Relaxed structures: HfSnO4

In HfSnO4, every Sn atom was replaced by Ge or Pb. Each began in the structure of HfSnO4, and the atoms and the lattice relaxed within its symmetry.

HfSnO4 (Pmmm), relaxed in mBEEF (VASP):
{"group": "Pmmm", "cell": {"a": 3.195, "b": 6.783, "c": 6.792}, "sites": [["Hf", "1d", 0.5, 0, 0.5], ["Hf", "1g", 0, 0.5, 0.5], ["O", "2o", 0.5, 0.1946, 0], ["O", "2p", 0.5, 0.3061, 0.5], ["O", "2q", 0, 0, 0.3057], ["O", "2r", 0, 0.5, 0.1947], ["Sn", "1a", 0, 0, 0], ["Sn", "1f", 0.5, 0.5, 0]]}

HfSnO4 (Pmmm), relaxed in LDA (SIESTA):
{"group": "Pmmm", "cell": {"a": 3.2, "b": 6.743, "c": 6.757}, "sites": [["Hf", "1d", 0.5, 0, 0.5], ["Hf", "1g", 0, 0.5, 0.5], ["O", "2o", 0.5, 0.1943, 0], ["O", "2p", 0.5, 0.3065, 0.5], ["O", "2q", 0, 0, 0.3072], ["O", "2r", 0, 0.5, 0.1955], ["Sn", "1a", 0, 0, 0], ["Sn", "1f", 0.5, 0.5, 0]]}

HfGeO4 (Pmmm), relaxed in PBEsol (VASP):
{"group": "Pmmm", "cell": {"a": 3.054, "b": 6.561, "c": 6.615}, "sites": [["Ge", "1a", 0, 0, 0], ["Ge", "1d", 0.5, 0, 0.5], ["Hf", "1f", 0.5, 0.5, 0], ["Hf", "1g", 0, 0.5, 0.5], ["O", "2m", 0, 0.2904, 0], ["O", "2n", 0, 0.1828, 0.5], ["O", "2s", 0.5, 0, 0.1925], ["O", "2t", 0.5, 0.5, 0.3037]]}

HfGeO4 (Pmmm), relaxed in mBEEF (VASP):
{"group": "Pmmm", "cell": {"a": 3.047, "b": 6.552, "c": 6.617}, "sites": [["Ge", "1a", 0, 0, 0], ["Ge", "1d", 0.5, 0, 0.5], ["Hf", "1f", 0.5, 0.5, 0], ["Hf", "1g", 0, 0.5, 0.5], ["O", "2m", 0, 0.291, 0], ["O", "2n", 0, 0.1819, 0.5], ["O", "2s", 0.5, 0, 0.192], ["O", "2t", 0.5, 0.5, 0.3039]]}

HfPbO4 (Pmmm), relaxed in mBEEF (VASP):
{"group": "Pmmm", "cell": {"a": 3.273, "b": 6.945, "c": 6.964}, "sites": [["Hf", "1d", 0.5, 0, 0.5], ["Hf", "1g", 0, 0.5, 0.5], ["O", "2o", 0.5, 0.1947, 0], ["O", "2p", 0.5, 0.3077, 0.5], ["O", "2q", 0, 0, 0.3154], ["O", "2r", 0, 0.5, 0.2027], ["Pb", "1a", 0, 0, 0], ["Pb", "1f", 0.5, 0.5, 0]]}

HfPbO4 (Pmmm), held on the lattice of HfSnO4, relaxed in mBEEF (VASP):
{"group": "Pmmm", "cell": {"a": 3.195, "b": 6.783, "c": 6.791}, "sites": [["Hf", "1d", 0.5, 0, 0.5], ["Hf", "1g", 0, 0.5, 0.5], ["O", "2o", 0.5, 0.1963, 0], ["O", "2p", 0.5, 0.3057, 0.5], ["O", "2q", 0, 0, 0.3123], ["O", "2r", 0, 0.5, 0.2031], ["Pb", "1a", 0, 0, 0], ["Pb", "1f", 0.5, 0.5, 0]]}
